Relaxed structures: ZnSe

In ZnSe, one Se atom in 18 was replaced by Ge or Te. All runs used one cell of 36 atoms, in which the atoms and the lattice relaxed.

ZnSe (P63mc), relaxed in r2SCAN+D3(BJ)-ATM:
{"group": "P6_3mc", "cell": {"a": 3.983, "c": 6.545}, "sites": [["Se", "2b", "1/3", "2/3", 0.1205], ["Zn", "2b", "1/3", "2/3", 0.4945]]}

Ge substituting for Se in ZnSe (P63mc), 1 in 18, spin-polarized, relaxed in HSE06:
{"group": "R3m", "cell": {"a": 12.054, "c": 20.007}, "sites": [["Ge", "3a", 0, 0, 0.9907], ["Se", "3a", 0, 0, 0.3197], ["Se", "3a", 0, 0, 0.6502], ["Se", "9b", 0.1101, 0.5551, 0.8217], ["Se", "9b", 0.1103, 0.5552, 0.4814], ["Se", "9b", 0.1104, 0.5552, 0.1514], ["Se", "18c", 0.0002, 0.3309, 0.9851], ["Zn", "3a", 0, 0, 0.1107], ["Zn", "3a", 0, 0, 0.4436], ["Zn", "3a", 0, 0, 0.7741], ["Zn", "9b", 0.1094, 0.5547, 0.6036], ["Zn", "9b", 0.1102, 0.5551, 0.9446], ["Zn", "9b", 0.1103, 0.5552, 0.2755], ["Zn", "18c", 0.0006, 0.3367, 0.776]]}

Ge substituting for Se in ZnSe (P63mc), 1 in 18, spin-polarized, relaxed in PBEsol (doubtful):
{"group": "R3m", "cell": {"a": 11.863, "c": 19.821}, "sites": [["Ge", "3a", 0, 0, 0.9907], ["Se", "3a", 0, 0, 0.3201], ["Se", "3a", 0, 0, 0.6501], ["Se", "9b", 0.1102, 0.5551, 0.4818], ["Se", "9b", 0.1102, 0.5551, 0.1517], ["Se", "9b", 0.1109, 0.5554, 0.8218], ["Se", "18c", 0.0009, 0.3305, 0.9852], ["Zn", "3a", 0, 0, 0.1092], ["Zn", "3a", 0, 0, 0.4436], ["Zn", "3a", 0, 0, 0.7735], ["Zn", "9b", 0.1083, 0.2167, 0.9374], ["Zn", "9b", 0.1099, 0.555, 0.2756], ["Zn", "9b", 0.1101, 0.5551, 0.9443], ["Zn", "18c", 0.0008, 0.3366, 0.7756]]}

Ge substituting for Se in ZnSe (P63mc), 1 in 18, spin-polarized, relaxed in r2SCAN:
{"group": "R3m", "cell": {"a": 11.972, "c": 19.875}, "sites": [["Ge", "3a", 0, 0, 0.6563], ["Se", "3a", 0, 0, 0.317], ["Se", "3a", 0, 0, 0.9864], ["Se", "9b", 0.1103, 0.5552, 0.8182], ["Se", "9b", 0.1104, 0.5552, 0.1486], ["Se", "9b", 0.1107, 0.5553, 0.488], ["Se", "18c", 0.0004, 0.331, 0.6518], ["Zn", "3a", 0, 0, 0.1103], ["Zn", "3a", 0, 0, 0.4408], ["Zn", "3a", 0, 0, 0.7758], ["Zn", "9b", 0.1102, 0.5551, 0.9423], ["Zn", "9b", 0.1105, 0.5552, 0.6109], ["Zn", "9b", 0.1107, 0.2214, 0.6045], ["Zn", "18c", 0.0006, 0.3364, 0.4426]]}

Ge substituting for Se in ZnSe (P63mc), 1 in 18, spin-polarized, relaxed in r2SCAN+D3(BJ)-ATM:
{"group": "R3m", "cell": {"a": 11.918, "c": 19.804}, "sites": [["Ge", "3a", 0, 0, 0.9898], ["Se", "3a", 0, 0, 0.3198], ["Se", "3a", 0, 0, 0.6502], ["Se", "9b", 0.1103, 0.5551, 0.1516], ["Se", "9b", 0.1104, 0.5552, 0.4818], ["Se", "9b", 0.1107, 0.5554, 0.8215], ["Se", "18c", 0.0004, 0.3309, 0.9852], ["Zn", "3a", 0, 0, 0.1094], ["Zn", "3a", 0, 0, 0.4437], ["Zn", "3a", 0, 0, 0.7739], ["Zn", "9b", 0.1102, 0.5551, 0.2756], ["Zn", "9b", 0.1104, 0.5552, 0.9444], ["Zn", "9b", 0.1104, 0.2209, 0.9377], ["Zn", "18c", 0.0007, 0.3365, 0.7758]]}

Te substituting for Se in ZnSe (P63mc), 1 in 18, relaxed in HSE06:
{"group": "R3m", "cell": {"a": 12.133, "c": 19.901}, "sites": [["Se", "3a", 0, 0, 0.3182], ["Se", "3a", 0, 0, 0.6513], ["Se", "9b", 0.1093, 0.5546, 0.8196], ["Se", "9b", 0.1093, 0.5547, 0.4826], ["Se", "9b", 0.111, 0.5555, 0.1512], ["Se", "18c", 0.0016, 0.3336, 0.3179], ["Te", "3a", 0, 0, 0.9846], ["Zn", "3a", 0, 0, 0.1161], ["Zn", "3a", 0, 0, 0.443], ["Zn", "3a", 0, 0, 0.7763], ["Zn", "9b", 0.1002, 0.5501, 0.6065], ["Zn", "9b", 0.1105, 0.5553, 0.9439], ["Zn", "9b", 0.111, 0.222, 0.6092], ["Zn", "18c", 0.0012, 0.3335, 0.109]]}

Te substituting for Se in ZnSe (P63mc), 1 in 18, relaxed in PBEsol:
{"group": "R3m", "cell": {"a": 11.983, "c": 19.68}, "sites": [["Se", "3a", 0, 0, 0.318], ["Se", "3a", 0, 0, 0.9849], ["Se", "9b", 0.1093, 0.5546, 0.4864], ["Se", "9b", 0.1093, 0.5547, 0.1492], ["Se", "9b", 0.111, 0.5555, 0.8179], ["Se", "18c", 0.0016, 0.3336, 0.9846], ["Te", "3a", 0, 0, 0.6513], ["Zn", "3a", 0, 0, 0.1096], ["Zn", "3a", 0, 0, 0.4429], ["Zn", "3a", 0, 0, 0.7827], ["Zn", "9b", 0.1001, 0.5501, 0.273], ["Zn", "9b", 0.1106, 0.5553, 0.6106], ["Zn", "9b", 0.111, 0.222, 0.2758], ["Zn", "18c", 0.0012, 0.3334, 0.7756]]}

Te substituting for Se in ZnSe (P63mc), 1 in 18, relaxed in r2SCAN:
{"group": "R3m", "cell": {"a": 12.053, "c": 19.799}, "sites": [["Se", "3a", 0, 0, 0.3183], ["Se", "3a", 0, 0, 0.6513], ["Se", "9b", 0.1093, 0.5546, 0.8198], ["Se", "9b", 0.1093, 0.5546, 0.4826], ["Se", "9b", 0.111, 0.5555, 0.1513], ["Se", "18c", 0.0016, 0.3335, 0.318], ["Te", "3a", 0, 0, 0.9847], ["Zn", "3a", 0, 0, 0.116], ["Zn", "3a", 0, 0, 0.4429], ["Zn", "3a", 0, 0, 0.7761], ["Zn", "9b", 0.1001, 0.55, 0.6064], ["Zn", "9b", 0.1106, 0.5553, 0.9438], ["Zn", "9b", 0.111, 0.222, 0.6091], ["Zn", "18c", 0.0012, 0.3335, 0.109]]}

Te substituting for Se in ZnSe (P63mc), 1 in 18, relaxed in r2SCAN+D3(BJ)-ATM:
{"group": "R3m", "cell": {"a": 12.002, "c": 19.723}, "sites": [["Se", "3a", 0, 0, 0.318], ["Se", "3a", 0, 0, 0.985], ["Se", "9b", 0.1092, 0.5546, 0.4865], ["Se", "9b", 0.1093, 0.5547, 0.1492], ["Se", "9b", 0.111, 0.5555, 0.818], ["Se", "18c", 0.0016, 0.3335, 0.9847], ["Te", "3a", 0, 0, 0.6514], ["Zn", "3a", 0, 0, 0.1096], ["Zn", "3a", 0, 0, 0.4428], ["Zn", "3a", 0, 0, 0.7827], ["Zn", "9b", 0.1, 0.55, 0.273], ["Zn", "9b", 0.1106, 0.5553, 0.6105], ["Zn", "9b", 0.111, 0.222, 0.2758], ["Zn", "18c", 0.0013, 0.3335, 0.7756]]}
